Relaxed structures: PdAl

In PdAl, one Al atom in 16 was replaced by Pt or Bi. All runs used one cell of 32 atoms, in which the atoms and the lattice relaxed.

Pt substituting for Al in PdAl (Pm-3m), 1 in 16, relaxed in r2SCAN (our DFT code):
{"group": "Fm-3m", "cell": {"a": 12.224}, "sites": [["Al", "4b", 0, 0, 0.5], ["Al", "8c", 0.25, 0.25, 0.25], ["Al", "24d", 0, 0.25, 0.25], ["Al", "24e", 0, 0, 0.238], ["Pd", "32f", 0.122, 0.122, 0.378], ["Pd", "32f", 0.1325, 0.1325, 0.1325], ["Pt", "4a", 0, 0, 0]]}

Pt substituting for Al in PdAl (Pm-3m), 1 in 16, relaxed in PBEsol (our DFT code):
{"group": "Fm-3m", "cell": {"a": 12.186}, "sites": [["Al", "4b", 0, 0, 0.5], ["Al", "8c", 0.25, 0.25, 0.25], ["Al", "24d", 0, 0.25, 0.25], ["Al", "24e", 0, 0, 0.2378], ["Pd", "32f", 0.1221, 0.1221, 0.3779], ["Pd", "32f", 0.1323, 0.1323, 0.1323], ["Pt", "4a", 0, 0, 0]]}

Pt substituting for Al in PdAl (Pm-3m), 1 in 16, relaxed in TM (VASP):
{"group": "Fm-3m", "cell": {"a": 12.189}, "sites": [["Al", "4b", 0, 0, 0.5], ["Al", "8c", 0.25, 0.25, 0.25], ["Al", "24d", 0, 0.25, 0.25], ["Al", "24e", 0, 0, 0.2389], ["Pd", "32f", 0.1223, 0.1223, 0.3777], ["Pd", "32f", 0.1318, 0.1318, 0.1318], ["Pt", "4a", 0, 0, 0]]}

Pt substituting for Al in PdAl (Pm-3m), 1 in 16, relaxed in r2SCAN+SOC (our DFT code):
{"group": "Fm-3m", "cell": {"a": 12.222}, "sites": [["Al", "4b", 0, 0, 0.5], ["Al", "8c", 0.25, 0.25, 0.25], ["Al", "24d", 0, 0.25, 0.25], ["Al", "24e", 0, 0, 0.2381], ["Pd", "32f", 0.122, 0.122, 0.378], ["Pd", "32f", 0.1323, 0.1323, 0.1323], ["Pt", "4a", 0, 0, 0]]}

Pt substituting for Al in PdAl (Pm-3m), 1 in 16, relaxed in HSE06 (our DFT code):
{"group": "Fm-3m", "cell": {"a": 12.229}, "sites": [["Al", "4b", 0, 0, 0.5], ["Al", "8c", 0.25, 0.25, 0.25], ["Al", "24d", 0, 0.25, 0.25], ["Al", "24e", 0, 0, 0.235], ["Pd", "32f", 0.1215, 0.1215, 0.3785], ["Pd", "32f", 0.1335, 0.1335, 0.1335], ["Pt", "4a", 0, 0, 0]]}

Bi substituting for Al in PdAl (Pm-3m), 1 in 16, relaxed in r2SCAN (our DFT code):
{"group": "Fm-3m", "cell": {"a": 12.346}, "sites": [["Al", "4b", 0, 0, 0.5], ["Al", "8c", 0.25, 0.25, 0.25], ["Al", "24d", 0, 0.25, 0.25], ["Al", "24e", 0, 0, 0.254], ["Bi", "4a", 0, 0, 0], ["Pd", "32f", 0.1233, 0.1233, 0.3767], ["Pd", "32f", 0.1331, 0.1331, 0.1331]]}

Bi substituting for Al in PdAl (Pm-3m), 1 in 16, relaxed in PBEsol (our DFT code):
{"group": "Fm-3m", "cell": {"a": 12.307}, "sites": [["Al", "4b", 0, 0, 0.5], ["Al", "8c", 0.25, 0.25, 0.25], ["Al", "24d", 0, 0.25, 0.25], ["Al", "24e", 0, 0, 0.2534], ["Bi", "4a", 0, 0, 0], ["Pd", "32f", 0.1234, 0.1234, 0.3766], ["Pd", "32f", 0.1331, 0.1331, 0.1331]]}

Bi substituting for Al in PdAl (Pm-3m), 1 in 16, relaxed in TM (VASP):
{"group": "Fm-3m", "cell": {"a": 12.307}, "sites": [["Al", "4b", 0, 0, 0.5], ["Al", "8c", 0.25, 0.25, 0.25], ["Al", "24d", 0, 0.25, 0.25], ["Al", "24e", 0, 0, 0.2533], ["Bi", "4a", 0, 0, 0], ["Pd", "32f", 0.1236, 0.1236, 0.3764], ["Pd", "32f", 0.1327, 0.1327, 0.1327]]}

Bi substituting for Al in PdAl (Pm-3m), 1 in 16, relaxed in r2SCAN+SOC (our DFT code):
{"group": "Fm-3m", "cell": {"a": 12.345}, "sites": [["Al", "4b", 0, 0, 0.5], ["Al", "8c", 0.25, 0.25, 0.25], ["Al", "24d", 0, 0.25, 0.25], ["Al", "24e", 0, 0, 0.2541], ["Bi", "4a", 0, 0, 0], ["Pd", "32f", 0.1234, 0.1234, 0.3766], ["Pd", "32f", 0.1332, 0.1332, 0.1332]]}

Bi substituting for Al in PdAl (Pm-3m), 1 in 16, relaxed in HSE06 (our DFT code):
{"group": "Fm-3m", "cell": {"a": 12.349}, "sites": [["Al", "4b", 0, 0, 0.5], ["Al", "8c", 0.25, 0.25, 0.25], ["Al", "24d", 0, 0.25, 0.25], ["Al", "24e", 0, 0, 0.2539], ["Bi", "4a", 0, 0, 0], ["Pd", "32f", 0.1231, 0.1231, 0.3769], ["Pd", "32f", 0.1332, 0.1332, 0.1332]]}
